Relaxed structures: Ba2SrTe3

In Ba2SrTe3, every Te atom was replaced by O or S. Each began in the structure of Ba2SrTe3, and the atoms and the lattice relaxed within its symmetry.

Ba2SrTe3 (P-3m1), relaxed in r2SCAN (our DFT code):
{"group": "P-3m1", "cell": {"a": 4.909, "c": 12.037}, "sites": [["Ba", "2d", "1/3", "2/3", 0.3278], ["Sr", "1a", 0, 0, 0], ["Te", "1b", 0, 0, 0.5], ["Te", "2d", "1/3", "2/3", 0.8445]]}

Ba2SrTe3 (P-3m1), relaxed in optB88-vdW (VASP):
{"group": "P-3m1", "cell": {"a": 4.882, "c": 11.972}, "sites": [["Ba", "2d", "1/3", "2/3", 0.3278], ["Sr", "1a", 0, 0, 0], ["Te", "1b", 0, 0, 0.5], ["Te", "2d", "1/3", "2/3", 0.8444]]}

Ba2SrTe3 (P-3m1), relaxed in rev-vdW-DF2 (CP2K):
{"group": "P-3m1", "cell": {"a": 4.881, "c": 11.973}, "sites": [["Ba", "2d", "1/3", "2/3", 0.3275], ["Sr", "1a", 0, 0, 0], ["Te", "1b", 0, 0, 0.5], ["Te", "2d", "1/3", "2/3", 0.8458]]}

Ba2SrO3 (P-3m1), relaxed in r2SCAN (our DFT code):
{"group": "P-3m1", "cell": {"a": 3.823, "c": 9.419}, "sites": [["Ba", "2d", "1/3", "2/3", 0.3265], ["O", "1b", 0, 0, 0.5], ["O", "2d", "1/3", "2/3", 0.8467], ["Sr", "1a", 0, 0, 0]]}

Ba2SrO3 (P-3m1), relaxed in PBEsol (our DFT code):
{"group": "P-3m1", "cell": {"a": 3.789, "c": 9.332}, "sites": [["Ba", "2d", "1/3", "2/3", 0.3267], ["O", "1b", 0, 0, 0.5], ["O", "2d", "1/3", "2/3", 0.8462], ["Sr", "1a", 0, 0, 0]]}

Ba2SrO3 (P-3m1), relaxed in optB88-vdW (VASP):
{"group": "P-3m1", "cell": {"a": 3.825, "c": 9.414}, "sites": [["Ba", "2d", "1/3", "2/3", 0.3268], ["O", "1b", 0, 0, 0.5], ["O", "2d", "1/3", "2/3", 0.8462], ["Sr", "1a", 0, 0, 0]]}

Ba2SrS3 (P-3m1), relaxed in optB88-vdW (VASP):
{"group": "P-3m1", "cell": {"a": 4.431, "c": 10.883}, "sites": [["Ba", "2d", "1/3", "2/3", 0.3272], ["S", "1b", 0, 0, 0.5], ["S", "2d", "1/3", "2/3", 0.8454], ["Sr", "1a", 0, 0, 0]]}

Ba2SrS3 (P-3m1), relaxed in rev-vdW-DF2 (CP2K):
{"group": "P-3m1", "cell": {"a": 4.46, "c": 10.942}, "sites": [["Ba", "2d", "1/3", "2/3", 0.327], ["S", "1b", 0, 0, 0.5], ["S", "2d", "1/3", "2/3", 0.8463], ["Sr", "1a", 0, 0, 0]]}
